Relaxed structures: Ag2ZnSiO4

Biaxial strain was applied to Ag2ZnSiO4 in the (001) plane. Positive strain is tensile. The atoms and the rest of the lattice relaxed, so that the only stress is the imposed one.

Ag2ZnSiO4 (Pc), -3% biaxial strain in the (001) plane, relaxed in HSE06:
{"group": "Pc", "cell": {"a": 5.302, "b": 5.373, "c": 8.949, "beta": 126.02}, "sites": [["Ag", "2a", 0.752, 0.2916, 0.2468], ["Ag", "2a", 0.9943, 0.2086, 0.997], ["O", "2a", 0.1989, 0.211, 0.5602], ["O", "2a", 0.3522, 0.4005, 0.2816], ["O", "2a", 0.4979, 0.1494, 0.9299], ["O", "2a", 0.903, 0.2874, 0.7127], ["Si", "2a", 0.2393, 0.3087, 0.7456], ["Zn", "2a", 0.4933, 0.1962, 0.4971]]}

Ag2ZnSiO4 (Pc), -3% biaxial strain in the (001) plane, relaxed in PBEsol:
{"group": "Pc", "cell": {"a": 5.348, "b": 5.22, "c": 8.846, "beta": 126.07}, "sites": [["Ag", "2a", 0.7687, 0.2886, 0.2683], ["Ag", "2a", 0.9587, 0.2016, 0.9763], ["O", "2a", 0.2171, 0.2049, 0.5654], ["O", "2a", 0.3378, 0.3729, 0.2682], ["O", "2a", 0.5021, 0.1771, 0.9436], ["O", "2a", 0.9033, 0.2943, 0.7066], ["Si", "2a", 0.2423, 0.3227, 0.7456], ["Zn", "2a", 0.5009, 0.1846, 0.4971]]}

Ag2ZnSiO4 (Pc), -3% biaxial strain in the (001) plane, relaxed in r2SCAN:
{"group": "Pc", "cell": {"a": 5.306, "b": 5.287, "c": 8.921, "beta": 125.79}, "sites": [["Ag", "2a", 0.7603, 0.2784, 0.2533], ["Ag", "2a", 0.9817, 0.2101, 0.9904], ["O", "2a", 0.2053, 0.209, 0.5624], ["O", "2a", 0.3499, 0.391, 0.2778], ["O", "2a", 0.4959, 0.1566, 0.9333], ["O", "2a", 0.9019, 0.2918, 0.7104], ["Si", "2a", 0.2396, 0.3131, 0.7456], ["Zn", "2a", 0.4964, 0.1958, 0.4979]]}

Ag2ZnSiO4 (Pc), -1.5% biaxial strain in the (001) plane, relaxed in HSE06:
{"group": "Pc", "cell": {"a": 5.384, "b": 5.456, "c": 8.876, "beta": 126.89}, "sites": [["Ag", "2a", 0.7505, 0.3009, 0.2478], ["Ag", "2a", 0.9902, 0.2028, 0.9963], ["O", "2a", 0.1999, 0.2099, 0.5586], ["O", "2a", 0.352, 0.4048, 0.2816], ["O", "2a", 0.4997, 0.1492, 0.9329], ["O", "2a", 0.907, 0.2873, 0.7114], ["Si", "2a", 0.2398, 0.3087, 0.7457], ["Zn", "2a", 0.492, 0.1936, 0.4967]]}

Ag2ZnSiO4 (Pc), -1.5% biaxial strain in the (001) plane, relaxed in PBEsol:
{"group": "Pc", "cell": {"a": 5.431, "b": 5.301, "c": 8.784, "beta": 127.03}, "sites": [["Ag", "2a", 0.7645, 0.2951, 0.267], ["Ag", "2a", 0.9558, 0.1983, 0.9763], ["O", "2a", 0.2147, 0.2037, 0.5627], ["O", "2a", 0.3405, 0.3802, 0.2694], ["O", "2a", 0.5056, 0.1721, 0.9454], ["O", "2a", 0.9081, 0.2935, 0.7066], ["Si", "2a", 0.2428, 0.3207, 0.7457], ["Zn", "2a", 0.499, 0.1846, 0.4978]]}

Ag2ZnSiO4 (Pc), -1.5% biaxial strain in the (001) plane, relaxed in r2SCAN:
{"group": "Pc", "cell": {"a": 5.388, "b": 5.369, "c": 8.846, "beta": 126.69}, "sites": [["Ag", "2a", 0.758, 0.2884, 0.2541], ["Ag", "2a", 0.9776, 0.2043, 0.9895], ["O", "2a", 0.2059, 0.2081, 0.5607], ["O", "2a", 0.3498, 0.3957, 0.278], ["O", "2a", 0.4984, 0.1559, 0.9361], ["O", "2a", 0.9061, 0.2911, 0.7091], ["Si", "2a", 0.2402, 0.3129, 0.7457], ["Zn", "2a", 0.4951, 0.193, 0.4977]]}

Ag2ZnSiO4 (Pc), +1.5% biaxial strain in the (001) plane, relaxed in HSE06:
{"group": "Pc", "cell": {"a": 5.548, "b": 5.622, "c": 8.755, "beta": 128.53}, "sites": [["Ag", "2a", 0.7458, 0.32, 0.2494], ["Ag", "2a", 0.9834, 0.1929, 0.9957], ["O", "2a", 0.2013, 0.2079, 0.5552], ["O", "2a", 0.351, 0.4142, 0.2822], ["O", "2a", 0.5036, 0.1469, 0.9379], ["O", "2a", 0.9148, 0.2843, 0.7091], ["Si", "2a", 0.241, 0.3069, 0.7458], ["Zn", "2a", 0.4901, 0.1905, 0.4958]]}

Ag2ZnSiO4 (Pc), +1.5% biaxial strain in the (001) plane, relaxed in PBEsol:
{"group": "Pc", "cell": {"a": 5.596, "b": 5.462, "c": 8.689, "beta": 128.94}, "sites": [["Ag", "2a", 0.7516, 0.3153, 0.2648], ["Ag", "2a", 0.951, 0.1917, 0.9761], ["O", "2a", 0.2108, 0.2016, 0.5571], ["O", "2a", 0.3434, 0.3943, 0.2723], ["O", "2a", 0.5143, 0.1622, 0.9487], ["O", "2a", 0.9186, 0.2877, 0.707], ["Si", "2a", 0.2448, 0.3151, 0.7459], ["Zn", "2a", 0.4964, 0.1851, 0.4992]]}

Ag2ZnSiO4 (Pc), +1.5% biaxial strain in the (001) plane, relaxed in r2SCAN:
{"group": "Pc", "cell": {"a": 5.552, "b": 5.532, "c": 8.723, "beta": 128.4}, "sites": [["Ag", "2a", 0.7506, 0.3106, 0.2552], ["Ag", "2a", 0.9706, 0.1945, 0.9887], ["O", "2a", 0.2067, 0.2057, 0.5569], ["O", "2a", 0.3489, 0.4063, 0.2789], ["O", "2a", 0.5044, 0.1521, 0.9409], ["O", "2a", 0.9148, 0.2862, 0.7072], ["Si", "2a", 0.2418, 0.31, 0.7458], ["Zn", "2a", 0.4931, 0.1898, 0.4974]]}

Ag2ZnSiO4 (Pc), +3% biaxial strain in the (001) plane, relaxed in HSE06:
{"group": "Pc", "cell": {"a": 5.63, "b": 5.705, "c": 8.703, "beta": 129.34}, "sites": [["Ag", "2a", 0.7425, 0.3304, 0.2502], ["Ag", "2a", 0.9804, 0.1884, 0.9953], ["O", "2a", 0.202, 0.2072, 0.5534], ["O", "2a", 0.3502, 0.4189, 0.2827], ["O", "2a", 0.5059, 0.1456, 0.9403], ["O", "2a", 0.9186, 0.2821, 0.7079], ["Si", "2a", 0.2419, 0.3055, 0.7459], ["Zn", "2a", 0.4896, 0.1894, 0.4953]]}

Ag2ZnSiO4 (Pc), +3% biaxial strain in the (001) plane, relaxed in PBEsol:
{"group": "Pc", "cell": {"a": 5.679, "b": 5.543, "c": 8.642, "beta": 129.94}, "sites": [["Ag", "2a", 0.7426, 0.3301, 0.2638], ["Ag", "2a", 0.9484, 0.1878, 0.9757], ["O", "2a", 0.2083, 0.2005, 0.5534], ["O", "2a", 0.3447, 0.4015, 0.2738], ["O", "2a", 0.5199, 0.1574, 0.9509], ["O", "2a", 0.9246, 0.2838, 0.7074], ["Si", "2a", 0.2466, 0.3116, 0.746], ["Zn", "2a", 0.4958, 0.1855, 0.5001]]}

Ag2ZnSiO4 (Pc), +3% biaxial strain in the (001) plane, relaxed in r2SCAN:
{"group": "Pc", "cell": {"a": 5.634, "b": 5.614, "c": 8.668, "beta": 129.28}, "sites": [["Ag", "2a", 0.7452, 0.3251, 0.2557], ["Ag", "2a", 0.9679, 0.19, 0.9886], ["O", "2a", 0.2066, 0.2046, 0.5545], ["O", "2a", 0.3485, 0.412, 0.2796], ["O", "2a", 0.5082, 0.1498, 0.9435], ["O", "2a", 0.9193, 0.2827, 0.7062], ["Si", "2a", 0.243, 0.3077, 0.7458], ["Zn", "2a", 0.4923, 0.1886, 0.497]]}

Ag2ZnSiO4 (Pc), +3% biaxial strain in the (001) plane, other dimensions held, relaxed in HSE06:
{"group": "Pc", "cell": {"a": 5.63, "b": 5.705, "c": 8.908, "beta": 128.51}, "sites": [["Ag", "2a", 0.7478, 0.3261, 0.2493], ["Ag", "2a", 0.9865, 0.1914, 0.9956], ["O", "2a", 0.2048, 0.2109, 0.558], ["O", "2a", 0.3476, 0.4169, 0.2838], ["O", "2a", 0.4989, 0.1461, 0.9356], ["O", "2a", 0.9151, 0.2816, 0.7072], ["Si", "2a", 0.2407, 0.3059, 0.7461], ["Zn", "2a", 0.4896, 0.1909, 0.4954]]}

Ag2ZnSiO4 (Pc), +3% biaxial strain in the (001) plane, other dimensions held, relaxed in PBEsol:
{"group": "Pc", "cell": {"a": 5.679, "b": 5.543, "c": 8.833, "beta": 128.79}, "sites": [["Ag", "2a", 0.7511, 0.3187, 0.2628], ["Ag", "2a", 0.9559, 0.1944, 0.9784], ["O", "2a", 0.2098, 0.2051, 0.5574], ["O", "2a", 0.3438, 0.4, 0.2757], ["O", "2a", 0.5107, 0.1577, 0.9447], ["O", "2a", 0.92, 0.2833, 0.7069], ["Si", "2a", 0.2441, 0.3119, 0.7459], ["Zn", "2a", 0.4957, 0.1876, 0.4992]]}

Ag2ZnSiO4 (Pc), +3% biaxial strain in the (001) plane, other dimensions held, relaxed in r2SCAN:
{"group": "Pc", "cell": {"a": 5.634, "b": 5.614, "c": 8.879, "beta": 128.36}, "sites": [["Ag", "2a", 0.7512, 0.3158, 0.254], ["Ag", "2a", 0.9755, 0.1946, 0.9897], ["O", "2a", 0.2082, 0.2092, 0.5587], ["O", "2a", 0.3463, 0.41, 0.2813], ["O", "2a", 0.5008, 0.15, 0.9381], ["O", "2a", 0.9155, 0.2821, 0.7061], ["Si", "2a", 0.2412, 0.3081, 0.746], ["Zn", "2a", 0.4922, 0.1907, 0.4971]]}
